Relaxed structures: NiMn2O4

One point defect at a time was put into NiMn2O4: O vacancy (next to 3 Mn and 1 Ni); O vacancy (next to 2 Mn and 2 Ni); Ni vacancy. The perfect cell has 28 atoms. Its lattice was held, and the atoms relaxed.

NiMn2O4 (Imma), spin-polarized, relaxed in r2SCAN (VASP):
{"group": "Imma", "cell": {"a": 5.804, "b": 5.922, "c": 8.43}, "sites": [["Mn", "4c", 0.25, 0.25, 0.25], ["Mn", "4e", 0, 0.25, 0.6168], ["Ni", "4a", 0, 0, 0], ["O", "8h", 0, 0.0337, 0.2472], ["O", "8i", 0.2354, 0.25, 0.0265]]}

NiMn2O4 (Imma), spin-polarized, relaxed in PBEsol (VASP):
{"group": "Imma", "cell": {"a": 5.724, "b": 5.848, "c": 8.287}, "sites": [["Mn", "4c", 0.25, 0.25, 0.25], ["Mn", "4e", 0, 0.25, 0.6179], ["Ni", "4a", 0, 0, 0], ["O", "8h", 0, 0.0282, 0.2482], ["O", "8i", 0.2384, 0.25, 0.0217]]}

A neutral O vacancy (next to 3 Mn and 1 Ni) in NiMn2O4 (Imma), 28-atom cell, spin-polarized, relaxed in r2SCAN (VASP):
27
Lattice="-5.804 0 0 0 -5.9223 0 0 0 8.4303" pbc="T T T"
O -4.468 -1.573 0.213
O -1.336 -1.573 0.213
Mn -2.902 -4.323 0.974
O 0 -0.225 2.039
Mn -4.302 -1.419 2.106
Mn -1.502 -1.419 2.106
O -2.902 -5.851 2.151
O -2.902 -2.721 2.162
Mn 0 -4.663 3.316
O -4.281 -1.457 4.005
O -1.523 -1.457 4.005
Ni -2.902 -5.885 4.178
Ni -2.902 -2.921 4.23
O -4.269 -4.401 4.442
O -1.535 -4.401 4.442
Mn 0 -1.517 5.22
O -2.902 -5.733 6.291
O 0 -5.735 6.328
Mn -4.346 -4.458 6.327
Mn -1.458 -4.458 6.327
O -2.902 -3.174 6.319
O 0 -3.182 6.346
Mn -2.902 -1.477 7.458
O -4.444 -4.479 8.203
O -1.36 -4.479 8.203
Ni 0 -3.005 8.348
Ni 0 -0.057 8.413

A neutral O vacancy (next to 3 Mn and 1 Ni) in NiMn2O4 (Imma), 28-atom cell, spin-polarized, relaxed in PBEsol (VASP):
27
Lattice="-5.7241 0 0 0 -5.8476 0 0 0 8.2867" pbc="T T T"
Ni 0 -2.959 0.191
O -4.393 -1.523 0.182
O -1.331 -1.523 0.182
Mn -2.862 -4.316 0.957
O -2.862 -5.805 2.067
O -2.862 -2.745 2.103
Mn -4.287 -1.473 2.078
Mn -1.437 -1.473 2.078
O 0 -0.205 2.051
Mn 0 -4.394 3.107
O -4.229 -1.475 3.978
O -1.496 -1.475 3.978
Ni -2.862 -5.837 4.083
Ni -2.862 -2.926 4.161
O -4.237 -4.382 4.296
O -1.487 -4.382 4.296
Mn 0 -1.483 5.135
O -2.862 -5.679 6.202
O 0 -5.689 6.224
Mn -4.301 -4.383 6.197
Mn -1.423 -4.383 6.197
O -2.862 -3.097 6.201
O 0 -3.114 6.187
Mn -2.862 -1.467 7.316
O -4.388 -4.369 8.116
O -1.336 -4.369 8.116
Ni 0 -0.03 8.28

A neutral O vacancy (next to 2 Mn and 2 Ni) in NiMn2O4 (Imma), 28-atom cell, spin-polarized, relaxed in r2SCAN (VASP):
27
Lattice="-5.804 0 0 0 -5.9223 0 0 0 8.4303" pbc="T T T"
O -1.377 -1.481 0.155
Mn -2.89 -4.442 0.985
O -5.792 -2.762 2.003
O -5.792 -0.199 2.003
O -2.886 -2.759 2.102
Mn -4.341 -1.481 2.106
Mn -1.437 -1.481 2.077
O -2.886 -0.202 2.102
Mn -0.005 -4.442 3.209
O -1.509 -1.481 3.948
O -4.237 -1.481 4.142
Ni -2.902 -2.949 4.233
Ni -2.902 -0.012 4.233
O -4.27 -4.442 4.442
O -1.535 -4.442 4.457
Mn -0.013 -1.481 5.215
O -2.908 -5.733 6.342
Mn -4.351 -4.442 6.321
O -2.908 -3.15 6.342
O -5.802 -5.721 6.362
Mn -1.449 -4.442 6.352
O -5.802 -3.162 6.362
Mn -3.086 -1.481 7.548
O -4.455 -4.442 8.216
O -1.344 -4.442 8.229
Ni -5.782 -2.905 8.392
Ni -5.782 -0.056 8.392

A neutral O vacancy (next to 2 Mn and 2 Ni) in NiMn2O4 (Imma), 28-atom cell, spin-polarized, relaxed in PBEsol (VASP):
27
Lattice="-5.7241 0 0 0 -5.8476 0 0 0 8.2867" pbc="T T T"
O -1.368 -1.462 0.13
Mn -2.846 -4.386 0.957
O -5.694 -2.751 1.985
Mn -4.265 -1.462 2.024
Mn -1.404 -1.462 2.048
O -5.694 -0.173 1.985
O -2.841 -2.756 2.063
O -2.841 -0.168 2.063
Mn -0.012 -4.386 3.145
O -1.482 -1.462 3.928
O -4.218 -1.462 4.083
Ni -2.877 -2.912 4.165
Ni -2.877 -0.012 4.165
O -4.233 -4.386 4.321
O -1.503 -4.386 4.344
Mn -0.017 -1.462 5.131
O -5.723 -5.684 6.245
O -2.877 -5.691 6.24
Mn -4.297 -4.386 6.216
Mn -1.435 -4.386 6.246
O -5.723 -3.088 6.245
O -2.877 -3.081 6.24
Mn -3.049 -1.462 7.426
O -4.383 -4.386 8.107
O -1.34 -4.386 8.124
Ni -5.675 -2.834 8.248
Ni -5.675 -0.09 8.248

A neutral Ni vacancy in NiMn2O4 (Imma), 28-atom cell, spin-polarized, relaxed in r2SCAN (VASP):
{"group": "P2/m", "cell": {"a": 5.922, "b": 5.804, "c": 8.43, "beta": 90.0}, "sites": [["Mn", "2m", 0.2567, 0, 0.619], ["Mn", "2n", 0.249, 0.5, 0.8931], ["Mn", "4o", 0.2516, 0.2476, 0.2486], ["Ni", "1a", 0, 0, 0], ["Ni", "1f", 0, 0.5, 0.5], ["Ni", "1h", 0.5, 0.5, 0.5], ["O", "2m", 0.0316, 0, 0.2452], ["O", "2m", 0.4575, 0, 0.2551], ["O", "2n", 0.0275, 0.5, 0.2565], ["O", "2n", 0.4711, 0.5, 0.2515], ["O", "4o", 0.2354, 0.2533, 0.0269], ["O", "4o", 0.2497, 0.2635, 0.4744]]}
